Relaxed structures: Ga4Al2N3P3

One point defect at a time was put into Ga4Al2N3P3: N vacancy (next to 2 Al and 2 Ga); Al vacancy (site 2 of 2); P vacancy (next to 2 Al and 2 Ga). The perfect cell has 24 atoms. Its lattice was held, and the atoms relaxed.

Ga4Al2N3P3 (P2), relaxed in r2SCAN (our DFT code):
{"group": "P2", "cell": {"a": 4.971, "b": 4.942, "c": 7.849, "beta": 108.46}, "sites": [["Al", "1b", 0, 0.8068, 0.5], ["Al", "1d", 0.5, 0.193, 0.5], ["Ga", "2e", 0.1642, 0.209, 0.8315], ["Ga", "2e", 0.3327, 0.7909, 0.1684], ["N", "1a", 0, 0, 0], ["N", "2e", 0.3293, 0, 0.6586], ["P", "1c", 0.5, 0.5001, 0], ["P", "2e", 0.1696, 0.5002, 0.3392]]}

Ga4Al2N3P3 (P2), relaxed in SOGGA (VASP):
{"group": "P2", "cell": {"a": 4.959, "b": 4.915, "c": 7.812, "beta": 108.5}, "sites": [["Al", "1b", 0, 0.8095, 0.5], ["Al", "1d", 0.5, 0.1903, 0.5], ["Ga", "2e", 0.1642, 0.2079, 0.8318], ["Ga", "2e", 0.3323, 0.7918, 0.1682], ["N", "1a", 0, 0, 0], ["N", "2e", 0.3303, 0, 0.6606], ["P", "1c", 0.5, 0.5002, 0], ["P", "2e", 0.1698, 0.5002, 0.3397]]}

Ga4Al2N3P3 (P2), relaxed in r2SCAN+rVV10 (our DFT code):
{"group": "P2", "cell": {"a": 4.965, "b": 4.929, "c": 7.827, "beta": 108.49}, "sites": [["Al", "1b", 0, 0.8071, 0.5], ["Al", "1d", 0.5, 0.1928, 0.5], ["Ga", "2e", 0.1643, 0.2085, 0.8316], ["Ga", "2e", 0.3327, 0.7913, 0.1684], ["N", "1a", 0, 0, 0], ["N", "2e", 0.3294, 0, 0.6589], ["P", "1c", 0.5, 0.5002, 0], ["P", "2e", 0.1696, 0.5002, 0.3391]]}

A neutral N vacancy (next to 2 Al and 2 Ga) in Ga4Al2N3P3 (P2), 24-atom cell, relaxed in r2SCAN (our DFT code):
23
Lattice="4.9706 0 -4.9423 4.9706 0 4.9423 -2.4853 -7.4446 0" pbc="T T T"
Ga 3.656 -6.197 -3.868
Ga 3.635 -1.233 -3.854
P 4.955 -2.489 -2.471
P 2.55 -4.856 -2.32
P 2.383 -0.061 -2.329
Ga 6.241 -6.19 -1.099
Ga 6.291 -1.235 -1.108
Ga 1.249 -6.209 -1.044
Al 3.95 -3.753 -0.828
Ga 1.088 -1.29 -0.81
N 2.622 -7.397 -0.066
N -0.169 -4.957 -0.06
N 7.453 -2.533 -0.009
N 7.329 -7.389 0.067
N 5.128 -4.956 0.058
Ga 3.916 -1.273 0.849
Al 0.99 -3.768 0.85
Al 6.289 -3.709 1.026
Ga 3.781 -6.197 1.054
P 2.428 -4.85 2.308
P 2.578 -0.051 2.329
P 4.985 -2.501 2.479
Al 3.657 -3.709 3.904

A neutral N vacancy (next to 2 Al and 2 Ga) in Ga4Al2N3P3 (P2), 24-atom cell, relaxed in PBEsol (our DFT code):
23
Lattice="4.9695 0 -4.9343 4.9695 0 4.9343 -2.4848 -7.4304 0" pbc="T T T"
Ga 3.654 -6.178 -3.861
Ga 3.634 -1.231 -3.849
P 4.952 -2.496 -2.467
P 2.555 -4.838 -2.302
P 2.38 -0.066 -2.319
Ga 6.24 -6.176 -1.102
Ga 6.289 -1.235 -1.108
Ga 1.245 -6.195 -1.035
Al 3.937 -3.734 -0.792
Ga 1.092 -1.286 -0.794
N 2.622 -7.387 -0.071
N -0.172 -4.955 -0.068
N 7.451 -2.521 -0.011
N 7.327 -7.373 0.071
N 5.129 -4.959 0.063
Al 0.999 -3.749 0.818
Ga 3.915 -1.272 0.838
Ga 3.782 -6.19 1.049
Al 6.295 -3.706 1.021
P 2.424 -4.833 2.29
P 2.58 -0.055 2.316
P 4.986 -2.498 2.477
Al 3.65 -3.704 3.9

A neutral N vacancy (next to 2 Al and 2 Ga) in Ga4Al2N3P3 (P2), 24-atom cell, relaxed in SOGGA (VASP):
23
Lattice="4.9585 0 -4.9151 4.9585 0 4.9151 -2.4792 -7.4086 0" pbc="T T T"
Ga 3.646 -6.154 -3.847
Ga 3.626 -1.23 -3.833
P 4.94 -2.499 -2.457
P 2.554 -4.82 -2.285
P 2.374 -0.072 -2.303
Ga 6.225 -6.156 -1.1
Ga 6.273 -1.235 -1.107
Ga 1.242 -6.177 -1.029
Al 3.916 -3.711 -0.76
Ga 1.086 -1.28 -0.783
N 2.619 -7.367 -0.074
N -0.171 -4.945 -0.072
N 7.434 -2.51 -0.012
N 7.308 -7.348 0.074
N 5.118 -4.953 0.068
Al 1.009 -3.724 0.788
Ga 3.91 -1.267 0.831
Ga 3.775 -6.176 1.045
Al 6.284 -3.699 1.015
P 2.415 -4.817 2.271
P 2.575 -0.058 2.301
P 4.977 -2.489 2.467
Al 3.64 -3.696 3.885

A neutral N vacancy (next to 2 Al and 2 Ga) in Ga4Al2N3P3 (P2), 24-atom cell, relaxed in r2SCAN+rVV10 (our DFT code):
23
Lattice="4.9645 0 -4.9287 4.9645 0 4.9287 -2.4822 -7.4231 0" pbc="T T T"
Ga 3.651 -6.176 -3.857
Ga 3.629 -1.228 -3.843
P 4.948 -2.483 -2.464
P 2.55 -4.839 -2.306
P 2.377 -0.063 -2.318
Ga 6.234 -6.172 -1.099
Ga 6.284 -1.231 -1.106
Ga 1.246 -6.191 -1.038
Al 3.943 -3.736 -0.812
Ga 1.091 -1.29 -0.797
N 2.619 -7.378 -0.068
N -0.17 -4.943 -0.063
N 7.444 -2.524 -0.01
N 7.32 -7.366 0.069
N 5.123 -4.946 0.061
Al 0.992 -3.749 0.836
Ga 3.907 -1.276 0.836
Ga 3.777 -6.182 1.05
Al 6.284 -3.7 1.025
P 2.423 -4.833 2.294
P 2.578 -0.054 2.317
P 4.98 -2.491 2.473
Al 3.651 -3.699 3.891

A neutral Al vacancy (site 2 of 2) in Ga4Al2N3P3 (P2), 24-atom cell, spin-polarized, relaxed in r2SCAN (our DFT code):
23
Lattice="4.9706 0 -4.9423 4.9706 0 4.9423 -2.4853 -7.4446 0" pbc="T T T"
Ga 3.655 -6.075 -3.963
Ga 3.854 -1.167 -3.899
P 2.059 -4.526 -2.588
P 4.959 -2.528 -2.356
P 2.485 0 -2.433
Ga 1.227 -6.129 -0.989
Ga 6.078 -6.145 -0.977
Ga 1.258 -1.316 -0.989
Ga 6.349 -1.3 -0.977
Al 3.628 -3.807 -0.922
N 4.57 -5.215 -0.195
N 7.856 -2.229 -0.195
N -2.453 -7.368 -0.006
N 4.939 -0.077 -0.006
N 0.001 -4.856 0.087
N 2.484 -2.588 0.087
Ga 3.602 -6.277 1.043
Ga 3.801 -1.369 0.979
Al 1.243 -3.722 1.066
P 5.397 -2.919 2.354
P 2.485 0 2.386
P 2.497 -4.917 2.586
Al 3.828 -3.637 4.021

A neutral Al vacancy (site 2 of 2) in Ga4Al2N3P3 (P2), 24-atom cell, spin-polarized, relaxed in PBEsol (our DFT code):
23
Lattice="4.9695 0 -4.9343 4.9695 0 4.9343 -2.4848 -7.4304 0" pbc="T T T"
Ga 3.656 -6.059 -3.957
Ga 3.857 -1.161 -3.886
P 2.062 -4.513 -2.607
P 2.485 0 -2.424
P 4.956 -2.525 -2.348
Ga 1.239 -6.113 -0.988
Ga 6.083 -6.137 -0.967
Ga 1.246 -1.317 -0.988
Ga 6.341 -1.293 -0.967
Al 3.62 -3.805 -0.92
N 4.574 -5.208 -0.186
N 7.85 -2.222 -0.186
N -2.453 -7.352 -0.006
N 4.937 -0.078 -0.006
N 0.007 -4.852 0.081
N 2.477 -2.579 0.081
Ga 3.597 -6.269 1.049
Ga 3.798 -1.371 0.977
Al 1.242 -3.715 1.06
P 5.393 -2.917 2.327
P 2.485 0 2.386
P 2.498 -4.905 2.586
Al 3.834 -3.625 4.014

A neutral Al vacancy (site 2 of 2) in Ga4Al2N3P3 (P2), 24-atom cell, spin-polarized, relaxed in SOGGA (VASP):
23
Lattice="4.9585 0 -4.9151 4.9585 0 4.9151 -2.4792 -7.4086 0" pbc="T T T"
Ga 3.65 -6.042 -3.946
Ga 3.848 -1.157 -3.868
P 2.05 -4.498 -2.611
P 2.479 0 -2.413
P 4.941 -2.517 -2.337
Ga 1.24 -6.095 -0.981
Ga 6.07 -6.119 -0.959
Ga 1.239 -1.314 -0.981
Ga 6.326 -1.29 -0.959
Al 3.607 -3.798 -0.915
N 4.568 -5.193 -0.181
N 7.828 -2.215 -0.181
N -2.447 -7.332 -0.007
N 4.927 -0.077 -0.007
N 0.01 -4.841 0.08
N 2.469 -2.568 0.08
Ga 3.59 -6.252 1.047
Ga 3.787 -1.366 0.969
Al 1.24 -3.704 1.058
P 5.388 -2.911 2.304
P 2.479 0 2.375
P 2.497 -4.892 2.578
Al 3.831 -3.611 4

A neutral Al vacancy (site 2 of 2) in Ga4Al2N3P3 (P2), 24-atom cell, spin-polarized, relaxed in r2SCAN+rVV10 (our DFT code):
23
Lattice="4.9645 0 -4.9287 4.9645 0 4.9287 -2.4822 -7.4231 0" pbc="T T T"
Ga 3.651 -6.056 -3.954
Ga 3.851 -1.163 -3.885
P 2.058 -4.513 -2.594
P 2.482 0 -2.425
P 4.953 -2.52 -2.346
Ga 1.231 -6.111 -0.986
Ga 6.072 -6.128 -0.968
Ga 1.252 -1.312 -0.986
Ga 6.34 -1.295 -0.968
Al 3.622 -3.797 -0.921
N 4.567 -5.198 -0.189
N 7.844 -2.226 -0.189
N -2.45 -7.348 -0.007
N 4.932 -0.075 -0.007
N 0.005 -4.843 0.084
N 2.477 -2.58 0.084
Ga 3.596 -6.26 1.044
Ga 3.796 -1.367 0.975
Al 1.241 -3.712 1.063
P 5.389 -2.91 2.335
P 2.482 0 2.38
P 2.493 -4.903 2.582
Al 3.825 -3.626 4.008

A neutral P vacancy (next to 2 Al and 2 Ga) in Ga4Al2N3P3 (P2), 24-atom cell, relaxed in r2SCAN (our DFT code):
23
Lattice="4.9706 0 -4.9423 4.9706 0 4.9423 -2.4853 -7.4446 0" pbc="T T T"
Ga 3.717 -6.207 -3.896
Ga 3.67 -1.194 -3.853
P 2.307 -4.877 -2.535
P 4.977 -2.498 -2.457
Ga 6.291 -1.174 -1.101
Ga 1.173 -6.249 -1.026
Ga 6.287 -6.138 -1.044
Al 3.677 -3.753 -1.001
Ga 0.915 -1.538 -0.966
N 2.559 -7.392 -0.062
N 4.943 -4.92 -0.058
N 2.49 -2.615 -0.004
N 7.457 -2.463 0.006
N 7.381 -7.418 0.06
N 0.028 -4.919 0.059
Al 6.043 -3.545 0.849
Ga 3.737 -6.179 1.013
Al 1.274 -3.73 0.971
Ga 4.019 -1.508 0.964
P 2.701 -0.058 2.365
P 2.666 -4.764 2.547
P 7.229 -0.145 2.591
Al 3.929 -3.519 4.105

A neutral P vacancy (next to 2 Al and 2 Ga) in Ga4Al2N3P3 (P2), 24-atom cell, relaxed in PBEsol (our DFT code):
23
Lattice="4.9695 0 -4.9343 4.9695 0 4.9343 -2.4848 -7.4304 0" pbc="T T T"
Ga 3.717 -6.196 -3.894
Ga 3.667 -1.188 -3.847
P 2.302 -4.87 -2.534
P 4.977 -2.496 -2.452
Ga 6.294 -1.169 -1.099
Ga 1.171 -6.242 -1.021
Ga 6.287 -6.123 -1.036
Al 3.674 -3.75 -0.997
Ga 0.911 -1.54 -0.964
N 2.556 -7.382 -0.062
N 4.943 -4.919 -0.056
N 2.49 -2.6 -0.004
N 7.455 -2.451 0.007
N 7.382 -7.407 0.059
N 0.026 -4.917 0.057
Al 6.032 -3.528 0.852
Ga 3.735 -6.168 1.007
Al 1.275 -3.728 0.964
Ga 4.022 -1.509 0.962
P 2.709 -0.056 2.358
P 2.669 -4.752 2.546
P 7.22 -0.146 2.59
Al 3.935 -3.502 4.096

A neutral P vacancy (next to 2 Al and 2 Ga) in Ga4Al2N3P3 (P2), 24-atom cell, relaxed in SOGGA (VASP):
23
Lattice="4.9585 0 -4.9151 4.9585 0 4.9151 -2.4792 -7.4086 0" pbc="T T T"
Ga 3.71 -6.179 -3.88
Ga 3.659 -1.183 -3.835
P 2.294 -4.859 -2.524
P 4.967 -2.487 -2.443
Ga 6.282 -1.165 -1.093
Ga 1.167 -6.228 -1.014
Ga 6.274 -6.103 -1.029
Al 3.667 -3.742 -0.989
Ga 0.909 -1.534 -0.958
N 2.549 -7.363 -0.062
N 4.933 -4.912 -0.055
N 2.486 -2.583 -0.005
N 7.438 -2.441 0.008
N 7.367 -7.386 0.059
N 0.024 -4.91 0.055
Al 6.013 -3.512 0.853
Ga 3.726 -6.152 1.001
Al 1.271 -3.717 0.953
Ga 4.012 -1.504 0.955
P 2.707 -0.056 2.348
P 2.665 -4.737 2.535
P 7.201 -0.148 2.581
Al 3.931 -3.487 4.078

A neutral P vacancy (next to 2 Al and 2 Ga) in Ga4Al2N3P3 (P2), 24-atom cell, relaxed in r2SCAN+rVV10 (our DFT code):
23
Lattice="4.9645 0 -4.9287 4.9645 0 4.9287 -2.4822 -7.4231 0" pbc="T T T"
Ga 3.713 -6.19 -3.888
Ga 3.664 -1.188 -3.843
P 2.302 -4.866 -2.529
P 4.971 -2.49 -2.45
Ga 6.286 -1.169 -1.098
Ga 1.171 -6.235 -1.02
Ga 6.279 -6.118 -1.039
Al 3.672 -3.744 -0.999
Ga 0.911 -1.536 -0.965
N 2.555 -7.373 -0.061
N 4.937 -4.909 -0.058
N 2.488 -2.604 -0.005
N 7.447 -2.454 0.007
N 7.372 -7.398 0.058
N 0.027 -4.907 0.059
Al 6.031 -3.53 0.851
Ga 3.733 -6.162 1.009
Al 1.273 -3.72 0.966
Ga 4.017 -1.507 0.962
P 2.701 -0.058 2.356
P 2.665 -4.748 2.54
P 7.217 -0.146 2.587
Al 3.927 -3.504 4.092
